Relaxed structures: BaFeO3

A uniaxial stress strained BaFeO3 along [001]. Positive strain is tensile. The atoms and the rest of the lattice relaxed, so that the only stress is the imposed one.

BaFeO3 (Pm-3m), spin-polarized, relaxed in TM (VASP):
{"group": "Pm-3m", "cell": {"a": 3.919}, "sites": [["Ba", "1a", 0, 0, 0], ["Fe", "1b", 0.5, 0.5, 0.5], ["O", "3c", 0, 0.5, 0.5]]}

BaFeO3 (Pm-3m), -1.2% uniaxial strain along [001], spin-polarized, relaxed in r2SCAN (VASP):
{"group": "P4/mmm", "cell": {"a": 3.957, "c": 3.894}, "sites": [["Ba", "1a", 0, 0, 0], ["Fe", "1d", 0.5, 0.5, 0.5], ["O", "1c", 0.5, 0.5, 0], ["O", "2e", 0, 0.5, 0.5]]}

BaFeO3 (Pm-3m), -1.2% uniaxial strain along [001], spin-polarized, relaxed in PBEsol (Quantum ESPRESSO):
{"group": "P4/mmm", "cell": {"a": 3.912, "c": 3.851}, "sites": [["Ba", "1a", 0, 0, 0], ["Fe", "1d", 0.5, 0.5, 0.5], ["O", "1c", 0.5, 0.5, 0], ["O", "2e", 0, 0.5, 0.5]]}

BaFeO3 (Pm-3m), -1.2% uniaxial strain along [001], spin-polarized, relaxed in TM (VASP):
{"group": "P4/mmm", "cell": {"a": 3.933, "c": 3.872}, "sites": [["Ba", "1a", 0, 0, 0], ["Fe", "1d", 0.5, 0.5, 0.5], ["O", "1c", 0.5, 0.5, 0], ["O", "2e", 0, 0.5, 0.5]]}

BaFeO3 (Pm-3m), +1.2% uniaxial strain along [001], spin-polarized, relaxed in r2SCAN (VASP):
{"group": "P4/mmm", "cell": {"a": 3.926, "c": 3.988}, "sites": [["Ba", "1a", 0, 0, 0], ["Fe", "1d", 0.5, 0.5, 0.5], ["O", "1c", 0.5, 0.5, 0], ["O", "2e", 0, 0.5, 0.5]]}

BaFeO3 (Pm-3m), +1.2% uniaxial strain along [001], spin-polarized, relaxed in PBEsol (Quantum ESPRESSO):
{"group": "P4/mmm", "cell": {"a": 3.885, "c": 3.945}, "sites": [["Ba", "1a", 0, 0, 0], ["Fe", "1d", 0.5, 0.5, 0.5], ["O", "1c", 0.5, 0.5, 0], ["O", "2e", 0, 0.5, 0.5]]}

BaFeO3 (Pm-3m), +1.2% uniaxial strain along [001], spin-polarized, relaxed in TM (VASP):
{"group": "P4/mmm", "cell": {"a": 3.906, "c": 3.966}, "sites": [["Ba", "1a", 0, 0, 0], ["Fe", "1d", 0.5, 0.5, 0.5], ["O", "1c", 0.5, 0.5, 0], ["O", "2e", 0, 0.5, 0.5]]}

BaFeO3 (Pm-3m), +2.4% uniaxial strain along [001], spin-polarized, relaxed in r2SCAN (VASP):
{"group": "P4/mmm", "cell": {"a": 3.912, "c": 4.036}, "sites": [["Ba", "1a", 0, 0, 0], ["Fe", "1d", 0.5, 0.5, 0.5], ["O", "1c", 0.5, 0.5, 0], ["O", "2e", 0, 0.5, 0.5]]}

BaFeO3 (Pm-3m), +2.4% uniaxial strain along [001], spin-polarized, relaxed in PBEsol (Quantum ESPRESSO):
{"group": "P4/mmm", "cell": {"a": 3.872, "c": 3.991}, "sites": [["Ba", "1a", 0, 0, 0], ["Fe", "1d", 0.5, 0.5, 0.5], ["O", "1c", 0.5, 0.5, 0], ["O", "2e", 0, 0.5, 0.5]]}

BaFeO3 (Pm-3m), +2.4% uniaxial strain along [001], spin-polarized, relaxed in TM (VASP):
{"group": "P4/mmm", "cell": {"a": 3.894, "c": 4.013}, "sites": [["Ba", "1a", 0, 0, 0], ["Fe", "1d", 0.5, 0.5, 0.5], ["O", "1c", 0.5, 0.5, 0], ["O", "2e", 0, 0.5, 0.5]]}

BaFeO3 (Pm-3m), +2.4% uniaxial strain along [001], other dimensions held, spin-polarized, relaxed in r2SCAN (VASP):
{"group": "P4/mmm", "cell": {"a": 3.941, "c": 4.036}, "sites": [["Ba", "1a", 0, 0, 0], ["Fe", "1d", 0.5, 0.5, 0.5], ["O", "1c", 0.5, 0.5, 0], ["O", "2e", 0, 0.5, 0.5]]}

BaFeO3 (Pm-3m), +2.4% uniaxial strain along [001], other dimensions held, spin-polarized, relaxed in PBEsol (Quantum ESPRESSO):
{"group": "P4/mmm", "cell": {"a": 3.898, "c": 3.991}, "sites": [["Ba", "1a", 0, 0, 0], ["Fe", "1d", 0.5, 0.5, 0.5], ["O", "1c", 0.5, 0.5, 0], ["O", "2e", 0, 0.5, 0.5]]}

BaFeO3 (Pm-3m), +2.4% uniaxial strain along [001], other dimensions held, spin-polarized, relaxed in TM (VASP):
{"group": "P4/mmm", "cell": {"a": 3.919, "c": 4.013}, "sites": [["Ba", "1a", 0, 0, 0], ["Fe", "1d", 0.5, 0.5, 0.5], ["O", "1c", 0.5, 0.5, 0], ["O", "2e", 0, 0.5, 0.5]]}
